Tetragonal Mg2GaVP4 from first principles

The starting structure is that of MgGeP2 (I-42d), with Ge replaced by equal parts of Ga and V in one ordered arrangement.

How was it computed?
The geometry is from r2SCAN (our DFT code, 500 eV cutoff) under symmetry constraints. Single-point runs followed with the hybrid HSE06 (our DFT code). Values from PBEsol (our DFT code) and the machine-learned potential PET-OMAD-S follow a separate relaxation.

Computing times, on virtual CPUs of a shared Intel Xeon (Granite Rapids) server
Method | k-points | One run
r2SCAN (our DFT code) | 6×6×6 | 2.5 min on 1 CPU
r2SCAN (VASP) | 6×6×6 | not given
PBEsol (our DFT code) | 6×6×6 | 50 s on 1 CPU
r2SCAN+D3(BJ)-ATM (our DFT code) | 6×6×6 | 77 s on 1 CPU
HSE06 (our DFT code) | 3×3×3 | 2.1 min on 1 CPU
PET-OMAD-S | n/a | under 1 s on 1 CPU
One run is the wall time to compute the 8-atom cell from scratch, at fixed geometry with those k-points, plus any analysis of its bands, orbitals and charges, which differs between methods.

The formation energy's elemental references include orthorhombic P.

Where are the atoms?
{"space_group": "I-4 (No. 82)", "abc_angstrom": [5.73, 5.73, 10.741], "angles": [90, 90, 90], "sites": [["Mg", "2b", 0, 0, 0.5], ["Mg", "2d", 0.5, 0, 0.25], ["P", "8g", 0.213, 0.2421, 0.1211], ["V", "2a", 0, 0, 0], ["Ga", "2c", 0, 0.5, 0.25]]}

Mg has 4 P at 2.56 Å; V has 4 P at 2.26 Å; Ga has 4 P at 2.36 Å.

What is known of its stability?
At 0 K, r2SCAN finds no imaginary vibration at the zone centre.

What does the calculation predict?
Property | r2SCAN | HSE06 | PBEsol | PET-OMAD-S
Band gap (eV) | 0.25 | 0.76 | 0.00 | n/a
Formation energy (eV/atom) | −0.435 | n/a | −0.276 | −0.280
Volume per atom (Å³) | 22.04 | n/a | 21.79 | 21.89
Bulk modulus (GPa) | n/a | n/a | 68 | 68
Shear modulus (GPa) | n/a | n/a | 15 | 17
Debye temperature from elasticity (K) | n/a | n/a | 280 | 298
Highest TO phonon at Γ (cm⁻¹) | 418 | n/a | 420 | 421